Relaxed structures: CsRb3Ni2O4

In CsRb3Ni2O4, every Ni atom was replaced by Fe, Co or Cu. Each began in the structure of CsRb3Ni2O4, and the atoms and the lattice relaxed within its symmetry.

CsRb3Ni2O4 (Amm2), spin-polarized, relaxed in r2SCAN:
{"group": "Amm2", "cell": {"a": 5.969, "b": 5.98, "c": 13.221}, "sites": [["Cs", "2a", 0, 0, 0.6544], ["Ni", "2a", 0, 0, 0.004], ["Ni", "2b", 0.5, 0, 0.4952], ["O", "2a", 0, 0, 0.1313], ["O", "2a", 0, 0, 0.8768], ["O", "2b", 0.5, 0, 0.3676], ["O", "2b", 0.5, 0, 0.6226], ["Rb", "2a", 0, 0, 0.3506], ["Rb", "2b", 0.5, 0, 0.1504], ["Rb", "2b", 0.5, 0, 0.8471]]}

CsRb3Fe2O4 (Amm2), spin-polarized, relaxed in PBEsol:
{"group": "Amm2", "cell": {"a": 5.772, "b": 5.78, "c": 13.835}, "sites": [["Cs", "2a", 0, 0, 0.6653], ["Fe", "2a", 0, 0, 0.002], ["Fe", "2b", 0.5, 0, 0.4962], ["O", "2a", 0, 0, 0.1277], ["O", "2a", 0, 0, 0.8766], ["O", "2b", 0.5, 0, 0.3701], ["O", "2b", 0.5, 0, 0.6218], ["Rb", "2a", 0, 0, 0.341], ["Rb", "2b", 0.5, 0, 0.1596], ["Rb", "2b", 0.5, 0, 0.8397]]}

CsRb3Fe2O4 (Amm2), spin-polarized, relaxed in HSE06:
{"group": "Amm2", "cell": {"a": 5.986, "b": 5.996, "c": 13.797}, "sites": [["Cs", "2a", 0, 0, 0.6643], ["Fe", "2a", 0, 0, 0.0033], ["Fe", "2b", 0.5, 0, 0.4966], ["O", "2a", 0, 0, 0.1309], ["O", "2a", 0, 0, 0.8758], ["O", "2b", 0.5, 0, 0.3687], ["O", "2b", 0.5, 0, 0.6243], ["Rb", "2a", 0, 0, 0.3374], ["Rb", "2b", 0.5, 0, 0.1637], ["Rb", "2b", 0.5, 0, 0.8351]]}

CsRb3Co2O4 (Amm2), spin-polarized, relaxed in PBEsol:
{"group": "Amm2", "cell": {"a": 5.835, "b": 5.844, "c": 13.479}, "sites": [["Co", "2a", 0, 0, 0.0025], ["Co", "2b", 0.5, 0, 0.4959], ["Cs", "2a", 0, 0, 0.6595], ["O", "2a", 0, 0, 0.129], ["O", "2a", 0, 0, 0.8761], ["O", "2b", 0.5, 0, 0.369], ["O", "2b", 0.5, 0, 0.6224], ["Rb", "2a", 0, 0, 0.3467], ["Rb", "2b", 0.5, 0, 0.1543], ["Rb", "2b", 0.5, 0, 0.8446]]}

CsRb3Co2O4 (Amm2), spin-polarized, relaxed in HSE06:
{"group": "Amm2", "cell": {"a": 6.029, "b": 6.04, "c": 13.529}, "sites": [["Co", "2a", 0, 0, 0.0032], ["Co", "2b", 0.5, 0, 0.496], ["Cs", "2a", 0, 0, 0.6598], ["O", "2a", 0, 0, 0.1298], ["O", "2a", 0, 0, 0.8766], ["O", "2b", 0.5, 0, 0.3691], ["O", "2b", 0.5, 0, 0.6227], ["Rb", "2a", 0, 0, 0.344], ["Rb", "2b", 0.5, 0, 0.1569], ["Rb", "2b", 0.5, 0, 0.8418]]}

CsRb3Cu2O4 (Amm2), spin-polarized, relaxed in PBEsol:
{"group": "Amm2", "cell": {"a": 5.839, "b": 5.846, "c": 13.307}, "sites": [["Cs", "2a", 0, 0, 0.656], ["Cu", "2a", 0, 0, 0.0026], ["Cu", "2b", 0.5, 0, 0.4964], ["O", "2a", 0, 0, 0.1319], ["O", "2a", 0, 0, 0.8736], ["O", "2b", 0.5, 0, 0.367], ["O", "2b", 0.5, 0, 0.6258], ["Rb", "2a", 0, 0, 0.3472], ["Rb", "2b", 0.5, 0, 0.1541], ["Rb", "2b", 0.5, 0, 0.8453]]}

CsRb3Cu2O4 (Amm2), spin-polarized, relaxed in HSE06:
{"group": "Amm2", "cell": {"a": 5.989, "b": 6.0, "c": 13.443}, "sites": [["Cs", "2a", 0, 0, 0.6586], ["Cu", "2a", 0, 0, 0.0032], ["Cu", "2b", 0.5, 0, 0.4958], ["O", "2a", 0, 0, 0.1309], ["O", "2a", 0, 0, 0.8755], ["O", "2b", 0.5, 0, 0.3678], ["O", "2b", 0.5, 0, 0.6236], ["Rb", "2a", 0, 0, 0.3448], ["Rb", "2b", 0.5, 0, 0.1553], ["Rb", "2b", 0.5, 0, 0.8445]]}
